Relaxed structures: ZrTaV4

The Zr and Ta atoms of ZrTaV4 were arranged in different patterns on the sites that they share. All patterns used one cell of 24 atoms with 8 of these sites, and the atoms and the lattice relaxed.

ZrTaV4 (Pmma), relaxed in PBEsol:
{"group": "Pmma", "cell": {"a": 5.019, "b": 5.069, "c": 7.195}, "sites": [["Ta", "2f", 0.25, 0.5, 0.8788], ["V", "2a", 0, 0, 0], ["V", "2d", 0, 0.5, 0.5], ["V", "4k", 0.25, 0.2586, 0.24], ["Zr", "2e", 0.25, 0, 0.6286]]}

ZrTaV4 (Pmma), relaxed in r2SCAN:
{"group": "Pmma", "cell": {"a": 4.995, "b": 5.22, "c": 7.227}, "sites": [["Ta", "2f", 0.25, 0.5, 0.8771], ["V", "2a", 0, 0, 0], ["V", "2d", 0, 0.5, 0.5], ["V", "4k", 0.25, 0.2605, 0.2348], ["Zr", "2e", 0.25, 0, 0.6279]]}

ZrTaV4 (I-4m2), relaxed in PBEsol:
{"group": "I-4m2", "cell": {"a": 5.044, "c": 7.183}, "sites": [["Ta", "2d", 0, 0.5, 0.75], ["V", "8i", 0, 0.2498, 0.1252], ["Zr", "2b", 0, 0, 0.5]]}

ZrTaV4 (I-4m2), relaxed in r2SCAN:
{"group": "I-4m2", "cell": {"a": 5.044, "c": 7.39}, "sites": [["Ta", "2d", 0, 0.5, 0.75], ["V", "8i", 0, 0.2486, 0.1268], ["Zr", "2b", 0, 0, 0.5]]}

ZrTaV4 (I212121), relaxed in r2SCAN:
{"group": "I2_12_12_1", "cell": {"a": 7.182, "b": 7.22, "c": 14.524}, "sites": [["Ta", "4a", 0.2471, 0.5, 0.75], ["Ta", "4c", 0, 0.25, 0.8722], ["V", "8d", 0.1182, 0.1251, 0.6916], ["V", "8d", 0.1252, 0.3887, 0.5686], ["V", "8d", 0.128, 0.1313, 0.1902], ["V", "8d", 0.1295, 0.3684, 0.064], ["Zr", "4b", 0.25, 0.0001, 0], ["Zr", "4c", 0, 0.25, 0.3745]]}
